Relaxed structures: SbGaSe2Te

Biaxial strain was applied to SbGaSe2Te in the (100) plane. Positive strain is tensile. Indices refer to the conventional cell of the ordered crystal (C2/m). The atoms and the rest of the lattice relaxed, so that the only stress is the imposed one.

SbGaSe2Te (C2/m), relaxed in r2SCAN+D3(BJ) (VASP):
{"group": "C2/m", "cell": {"a": 19.326, "b": 3.923, "c": 6.933, "beta": 96.02}, "sites": [["Ga", "4i", 0.1021, 0.5, 0.1999], ["Sb", "4i", 0.1046, 0, 0.7026], ["Se", "4i", 0.1702, 0, 0.3638], ["Se", "4i", 0.1779, 0.5, 0.9164], ["Te", "2a", 0, 0, 0], ["Te", "2d", 0, 0.5, 0.5]]}

SbGaSe2Te (C2/m), relaxed in PBE+D3(BJ) (VASP):
{"group": "C2/m", "cell": {"a": 18.889, "b": 3.926, "c": 6.921, "beta": 96.37}, "sites": [["Ga", "4i", 0.1037, 0.5, 0.2006], ["Sb", "4i", 0.1073, 0, 0.7027], ["Se", "4i", 0.1755, 0, 0.3676], ["Se", "4i", 0.1838, 0.5, 0.9166], ["Te", "2a", 0, 0, 0], ["Te", "2d", 0, 0.5, 0.5]]}

SbGaSe2Te (C2/m), +1% biaxial strain in the (100) plane, relaxed in r2SCAN+D3(BJ) (VASP):
{"group": "C2/m", "cell": {"a": 19.114, "b": 3.962, "c": 7.002, "beta": 96.02}, "sites": [["Ga", "4i", 0.1032, 0.5, 0.2007], ["Sb", "4i", 0.1046, 0, 0.7033], ["Se", "4i", 0.1708, 0, 0.3639], ["Se", "4i", 0.1778, 0.5, 0.9169], ["Te", "2a", 0, 0, 0], ["Te", "2d", 0, 0.5, 0.5]]}

SbGaSe2Te (C2/m), +1% biaxial strain in the (100) plane, relaxed in PBE+D3(BJ) (VASP):
{"group": "C2/m", "cell": {"a": 18.652, "b": 3.965, "c": 6.991, "beta": 96.33}, "sites": [["Ga", "4i", 0.1046, 0.5, 0.2011], ["Sb", "4i", 0.1075, 0, 0.7029], ["Se", "4i", 0.1761, 0, 0.3676], ["Se", "4i", 0.1839, 0.5, 0.9165], ["Te", "2a", 0, 0, 0], ["Te", "2d", 0, 0.5, 0.5]]}

SbGaSe2Te (C2/m), +2% biaxial strain in the (100) plane, relaxed in r2SCAN+D3(BJ) (VASP):
{"group": "C2/m", "cell": {"a": 18.917, "b": 4.001, "c": 7.071, "beta": 96.12}, "sites": [["Ga", "4i", 0.104, 0.5, 0.2018], ["Sb", "4i", 0.1047, 0, 0.7044], ["Se", "4i", 0.1711, 0, 0.3643], ["Se", "4i", 0.1777, 0.5, 0.9178], ["Te", "2a", 0, 0, 0], ["Te", "2d", 0, 0.5, 0.5]]}

SbGaSe2Te (C2/m), +2% biaxial strain in the (100) plane, relaxed in PBE+D3(BJ) (VASP):
{"group": "C2/m", "cell": {"a": 18.404, "b": 4.004, "c": 7.06, "beta": 96.33}, "sites": [["Ga", "4i", 0.1055, 0.5, 0.2016], ["Sb", "4i", 0.1078, 0, 0.7032], ["Se", "4i", 0.1768, 0, 0.3677], ["Se", "4i", 0.1841, 0.5, 0.9164], ["Te", "2a", 0, 0, 0], ["Te", "2d", 0, 0.5, 0.5]]}

SbGaSe2Te (C2/m), +3% biaxial strain in the (100) plane, relaxed in r2SCAN+D3(BJ) (VASP):
{"group": "C2/m", "cell": {"a": 18.695, "b": 4.04, "c": 7.141, "beta": 96.2}, "sites": [["Ga", "4i", 0.1049, 0.5, 0.202], ["Sb", "4i", 0.1049, 0, 0.7049], ["Se", "4i", 0.1716, 0, 0.3645], ["Se", "4i", 0.1779, 0.5, 0.9179], ["Te", "2a", 0, 0, 0], ["Te", "2d", 0, 0.5, 0.5]]}

SbGaSe2Te (C2/m), +3% biaxial strain in the (100) plane, relaxed in PBE+D3(BJ) (VASP):
{"group": "C2/m", "cell": {"a": 18.16, "b": 4.043, "c": 7.129, "beta": 96.39}, "sites": [["Ga", "4i", 0.1065, 0.5, 0.2021], ["Sb", "4i", 0.1081, 0, 0.7035], ["Se", "4i", 0.1775, 0, 0.3682], ["Se", "4i", 0.1844, 0.5, 0.9162], ["Te", "2a", 0, 0, 0], ["Te", "2d", 0, 0.5, 0.5]]}

SbGaSe2Te (C2/m), +3% biaxial strain in the (100) plane, other dimensions held, relaxed in r2SCAN+D3(BJ) (VASP):
{"group": "C2/m", "cell": {"a": 19.333, "b": 4.04, "c": 7.141, "beta": 96.2}, "sites": [["Ga", "4i", 0.1025, 0.5, 0.2019], ["Sb", "4i", 0.1025, 0, 0.7056], ["Se", "4i", 0.1671, 0, 0.3635], ["Se", "4i", 0.1735, 0.5, 0.9186], ["Te", "2a", 0, 0, 0], ["Te", "2d", 0, 0.5, 0.5]]}

SbGaSe2Te (C2/m), +3% biaxial strain in the (100) plane, other dimensions held, relaxed in PBE+D3(BJ) (VASP):
{"group": "C2/m", "cell": {"a": 18.899, "b": 4.043, "c": 7.129, "beta": 96.55}, "sites": [["Ga", "4i", 0.1042, 0.5, 0.2016], ["Sb", "4i", 0.1054, 0, 0.7044], ["Se", "4i", 0.1724, 0, 0.367], ["Se", "4i", 0.1796, 0.5, 0.9178], ["Te", "2a", 0, 0, 0], ["Te", "2d", 0, 0.5, 0.5]]}
